Relaxed structures: Sr2CuO2Cl

One point defect at a time was put into Sr2CuO2Cl: O vacancy; Cl vacancy; Sr interstitial. The perfect cell has 24 atoms. Its lattice was held, and the atoms relaxed.

Sr2CuO2Cl (R-3m), relaxed in HSE06:
{"group": "R-3m", "cell": {"a": 3.997, "c": 27.838}, "sites": [["Cl", "3a", 0, 0, 0], ["Cu", "3b", 0, 0, 0.5], ["O", "6c", 0, 0, 0.4352], ["Sr", "6c", 0, 0, 0.2559]]}

A neutral O vacancy in Sr2CuO2Cl (R-3m), 24-atom cell, relaxed in r2SCAN:
{"group": "R3m", "cell": {"a": 8.023, "c": 27.453}, "sites": [["Cl", "3a", 0, 0, 0.4997], ["Cl", "9b", 0.1684, 0.3367, 0.8315], ["Cu", "3a", 0, 0, 0.0069], ["Cu", "9b", 0.0019, 0.5009, 0.9997], ["O", "3a", 0, 0, 0.9375], ["O", "9b", 0.0012, 0.5006, 0.9344], ["O", "9b", 0.0024, 0.5012, 0.0652], ["Sr", "3a", 0, 0, 0.2433], ["Sr", "3a", 0, 0, 0.7547], ["Sr", "9b", 0.1684, 0.3368, 0.5787], ["Sr", "9b", 0.1691, 0.3383, 0.0878]]}

A neutral O vacancy in Sr2CuO2Cl (R-3m), 24-atom cell, relaxed in PBEsol:
{"group": "R3m", "cell": {"a": 7.958, "c": 27.228}, "sites": [["Cl", "3a", 0, 0, 0.1671], ["Cl", "9b", 0.0037, 0.5019, 0.1685], ["Cu", "3a", 0, 0, 0.6598], ["Cu", "9b", 0.1675, 0.335, 0.0002], ["O", "3a", 0, 0, 0.7294], ["O", "9b", 0.1672, 0.3344, 0.0659], ["O", "9b", 0.1678, 0.3357, 0.9343], ["Sr", "3a", 0, 0, 0.4236], ["Sr", "3a", 0, 0, 0.9115], ["Sr", "9b", 0.0034, 0.5017, 0.4215], ["Sr", "9b", 0.0044, 0.5022, 0.9121]]}

A neutral O vacancy in Sr2CuO2Cl (R-3m), 24-atom cell, relaxed in HSE06:
{"group": "R3m", "cell": {"a": 7.993, "c": 27.838}, "sites": [["Cl", "3a", 0, 0, 0.8329], ["Cl", "9b", 0.1687, 0.3374, 0.1646], ["Cu", "3a", 0, 0, 0.3392], ["Cu", "9b", 0.0021, 0.501, 0.3331], ["O", "3a", 0, 0, 0.2697], ["O", "9b", 0.0014, 0.5007, 0.2683], ["O", "9b", 0.0029, 0.5015, 0.3982], ["Sr", "3a", 0, 0, 0.0882], ["Sr", "3a", 0, 0, 0.5766], ["Sr", "9b", 0.1683, 0.3366, 0.9121], ["Sr", "9b", 0.1701, 0.3401, 0.4217]]}

A neutral Cl vacancy in Sr2CuO2Cl (R-3m), 24-atom cell, spin-polarized, relaxed in r2SCAN:
{"group": "R-3m", "cell": {"a": 8.023, "c": 27.453}, "sites": [["Cl", "9e", 0, 0.5, 0], ["Cu", "3b", 0, 0, 0.5], ["Cu", "9d", 0, 0.5, 0.5], ["O", "6c", 0, 0, 0.4346], ["O", "18h", 0.0005, 0.5002, 0.5654], ["Sr", "6c", 0, 0, 0.2559], ["Sr", "18h", 0.0002, 0.5001, 0.2561]]}

A neutral Cl vacancy in Sr2CuO2Cl (R-3m), 24-atom cell, spin-polarized, relaxed in PBEsol:
{"group": "R-3m", "cell": {"a": 7.958, "c": 27.228}, "sites": [["Cl", "9d", 0, 0.5, 0.5], ["Cu", "3a", 0, 0, 0], ["Cu", "9e", 0, 0.5, 0], ["O", "6c", 0, 0, 0.0657], ["O", "18h", 0.0007, 0.5003, 0.0658], ["Sr", "6c", 0, 0, 0.2438], ["Sr", "18h", 0.0004, 0.5002, 0.7562]]}

A neutral Sr interstitial in Sr2CuO2Cl (R-3m), 24-atom cell, relaxed in r2SCAN:
{"group": "R3m", "cell": {"a": 8.023, "c": 27.453}, "sites": [["Cl", "3a", 0, 0, 0.9944], ["Cl", "9b", 0.1777, 0.3555, 0.334], ["Cu", "3a", 0, 0, 0.4942], ["Cu", "9b", 0.1023, 0.2046, 0.8343], ["O", "3a", 0, 0, 0.4286], ["O", "3a", 0, 0, 0.5595], ["O", "9b", 0.1836, 0.3672, 0.7735], ["O", "9b", 0.1899, 0.3798, 0.8942], ["Sr", "3a", 0, 0, 0.1671], ["Sr", "3a", 0, 0, 0.2762], ["Sr", "3a", 0, 0, 0.7427], ["Sr", "9b", 0.0007, 0.5003, 0.7391], ["Sr", "9b", 0.169, 0.338, 0.582]]}

A neutral Sr interstitial in Sr2CuO2Cl (R-3m), 24-atom cell, relaxed in PBEsol:
{"group": "R3m", "cell": {"a": 7.958, "c": 27.228}, "sites": [["Cl", "3a", 0, 0, 0.6723], ["Cl", "9b", 0.0231, 0.5115, 0.666], ["Cu", "3a", 0, 0, 0.1726], ["Cu", "9b", 0.2067, 0.1033, 0.8324], ["O", "3a", 0, 0, 0.1069], ["O", "3a", 0, 0, 0.2385], ["O", "9b", 0.0331, 0.5165, 0.2267], ["O", "9b", 0.0469, 0.5235, 0.1056], ["Sr", "3a", 0, 0, 0.3899], ["Sr", "3a", 0, 0, 0.4994], ["Sr", "3a", 0, 0, 0.9239], ["Sr", "9b", 0.0048, 0.5024, 0.4179], ["Sr", "9b", 0.1671, 0.3342, 0.2613]]}

A neutral Sr interstitial in Sr2CuO2Cl (R-3m), 24-atom cell, relaxed in HSE06:
{"group": "R3m", "cell": {"a": 7.993, "c": 27.838}, "sites": [["Cl", "3a", 0, 0, 0.3272], ["Cl", "9b", 0.1773, 0.3546, 0.6678], ["Cu", "3a", 0, 0, 0.8278], ["Cu", "9b", 0.1045, 0.209, 0.1675], ["O", "3a", 0, 0, 0.7629], ["O", "3a", 0, 0, 0.8927], ["O", "9b", 0.1843, 0.3686, 0.1064], ["O", "9b", 0.19, 0.38, 0.2277], ["Sr", "3a", 0, 0, 0.0768], ["Sr", "3a", 0, 0, 0.5004], ["Sr", "3a", 0, 0, 0.609], ["Sr", "9b", 0.0006, 0.5003, 0.0723], ["Sr", "9b", 0.169, 0.3381, 0.9151]]}
